Monoclinic Au3AgSb from first principles

This crystal was derived from Au3InBi (P2/m; itself made from Au3In2 by substitution) by replacing Bi by Sb, then replacing In by Ag.

How was it computed?
Structure relaxed by PBEsol in the program VASP. Relaxed separately: the machine-learned potential PET-OMat-S.

Computing times, on virtual CPUs of a shared server
Method | k-points | One run
PBEsol (VASP) | 6×7×4 | 3.1 min on 2 CPUs
PET-OMat-S | n/a | under 1 s on 1 CPU
One run is the wall time to compute the 10-atom cell from scratch, at fixed geometry with those k-points, plus any analysis of its bands, orbitals and charges, which differs between methods.

A machine-learned potential finds that this structure, once disturbed, distorts and gains at least 12 meV per atom. The density of states is a broadened average over interpolated bands, and can be 20% or more from the value at the Fermi level itself.

What does the calculation predict?
Property | Method and value
Formation energy (eV/atom) | PBEsol gives 0.037, PET-OMat-S gives 0.011
Volume per atom (Å³) | PBEsol gives 20.20, PET-OMat-S gives 21.42
Density of states at E_F (states/eV per atom) | PBEsol gives 0.35

It has no band gap in PBEsol.

What is known of its stability?
At 0 K, PET-OMat-S finds almost no stiffness against one strain. In PBEsol it is unstable against its elements.

Where are the atoms?
The crystal is monoclinic (P2/m). Its primitive cell in JSON:
{"lattice_angstrom": [[-0.1114, 0.0, -5.7609], [0.0, 4.7339, 0.0], [7.4049, 0.0, -0.1329]], "species": ["Ag", "Ag", "Au", "Au", "Au", "Au", "Au", "Au", "Sb", "Sb"], "fractional": [[0.6606, 0.5, 0.1934], [0.3394, 0.5, 0.8066], [0.1689, 0.5, 0.153], [0.8311, 0.5, 0.847], [0.0, 0.0, 0.0], [0.1814, 0.0, 0.6377], [0.8186, 0.0, 0.3623], [0.0, 0.5, 0.5], [0.6496, 0.0, 0.7128], [0.3504, 0.0, 0.2872]]}